Relaxed structures: LiTaO3

In LiTaO3, every Li atom was replaced by Na or K. Each began in the structure of LiTaO3, and the atoms and the lattice relaxed within its symmetry.

LiTaO3 (Pnma), unstable to distortion according to a learned potential, relaxed in r2SCAN (VASP):
{"group": "Pnma", "cell": {"a": 5.084, "b": 8.464, "c": 4.71}, "sites": [["Li", "4b", 0, 0, 0.5], ["O", "4c", 0.1062, 0.75, 0.6908], ["O", "8d", 0.2017, 0.6014, 0.2055], ["Ta", "4c", 0.058, 0.25, 0.9436]]}

NaTaO3 (Pnma), unstable to distortion according to a learned potential, relaxed in r2SCAN (VASP):
{"group": "Pnma", "cell": {"a": 5.154, "b": 10.513, "c": 4.729}, "sites": [["Na", "4b", 0, 0, 0.5], ["O", "4c", 0.163, 0.75, 0.7139], ["O", "8d", 0.2282, 0.63, 0.2239], ["Ta", "4c", 0.0259, 0.25, 0.9361]]}

NaTaO3 (Pnma), unstable to distortion according to a learned potential, relaxed in PBEsol (VASP):
{"group": "Pnma", "cell": {"a": 5.139, "b": 10.635, "c": 4.721}, "sites": [["Na", "4b", 0, 0, 0.5], ["O", "4c", 0.1711, 0.75, 0.717], ["O", "8d", 0.23, 0.6312, 0.2254], ["Ta", "4c", 0.0263, 0.25, 0.9354]]}

KTaO3 (Pnma), unstable to distortion according to a learned potential, relaxed in r2SCAN (VASP):
{"group": "Pnma", "cell": {"a": 5.194, "b": 12.395, "c": 4.729}, "sites": [["K", "4b", 0, 0, 0.5], ["O", "4c", 0.1772, 0.75, 0.7212], ["O", "8d", 0.2324, 0.648, 0.2288], ["Ta", "4c", 0.0187, 0.25, 0.934]]}

KTaO3 (Pnma), unstable to distortion according to a learned potential, relaxed in PBEsol (VASP):
{"group": "Pnma", "cell": {"a": 5.177, "b": 12.314, "c": 4.738}, "sites": [["K", "4b", 0, 0, 0.5], ["O", "4c", 0.1945, 0.75, 0.7278], ["O", "8d", 0.2366, 0.6474, 0.2334], ["Ta", "4c", 0.0161, 0.25, 0.9339]]}
